Monoclinic Ta3CuAl2 from first principles

Ta3CuAl2 was built from Ti3CuAl2 (P2/m; itself made from TiAl by substitution) by replacing Ti by Ta.

We optimised the atoms and lattice with plane-wave r2SCAN in our DFT code, keeping the symmetry. For comparison we relaxed it with PBEsol (our DFT code).

Computing times, on virtual CPUs of a shared AMD EPYC server
Method | k-points | One run
r2SCAN (our DFT code) | 8×14×6 | 66 s on 1 CPU
PBEsol (our DFT code) | 8×14×6 | 62 s on 1 CPU
r2SCAN+rVV10 (VASP) | 8×14×6 | not given
HLE17 (VASP) | 8×14×6 | not given
HSE06 (our DFT code) | 7×11×5 | 48 s on 4 CPUs
One run is the wall time to compute the 6-atom cell from scratch, at fixed geometry with those k-points, plus any analysis of its bands, orbitals and charges, which differs between methods.

The plasma energy is the unscreened one, from the bands' slopes on the Fermi surface, which was sampled on a fine grid of its own, and not on the k-mesh. It is not the plasmon's energy, which is shifted by transitions between bands. Among metals that have been measured, Drude fits to optical data mostly come within 10% of such values for simple and noble metals. They are up to about 40% lower for transition metals and their compounds, and lower still for strongly correlated ones. The mean over directions is a root mean square. Spin-orbit coupling can matter with Ta: in tests on metals with 5d elements, it lowered the plasma energy by 5% typically and 17% at most. The resistivity is only the part that phonons cause in a perfect, ordered crystal, by the Boltzmann equation with harmonic phonons and no thermal expansion. In tests, half of 74 compounds measured 1.1 to 2 times r2SCAN's value, or 1.2 to 2.1 times PBEsol's, in part from their defects. A quarter measured more, carbides often several times as much, and a few about a third less than was computed. Spin-orbit coupling is left out, and can matter with Ta: in tests with Ta, W, Re, Ir and Pt, leaving it out put the resistivity 4 to 36% low. The mean over directions is the inverse of the mean conductivity, and is near a polycrystal's value.

Monoclinic, P2/m (No. 10), with a = 4.908 Å, b = 2.831 Å, c = 6.892 Å, β = 90.8°
Al 2m (0.172, 0, 0.172)
Ta 2n (0.670, 1/2, 0.167), 1f (0, 1/2, 1/2)
Cu 1g (1/2, 0, 1/2)

At 0 K, r2SCAN finds no imaginary vibration in a supercell of 180 atoms.

Method | Formation energy (eV/atom) | Volume per atom (Å³) | Resistivity from phonons at 300 K (mean over directions), in μΩ cm | Drude plasma energy (mean over directions), in eV
r2SCAN | −0.151 | 15.96 | 23.6 | 4.65
PBEsol | −0.113 | 15.75 | 24.0 | 4.54

It has no band gap in r2SCAN, and the states at the Fermi level are mainly Ta d. It has none in HSE06 either. The force field EAM has no result, as it relaxes the crystal to another structure.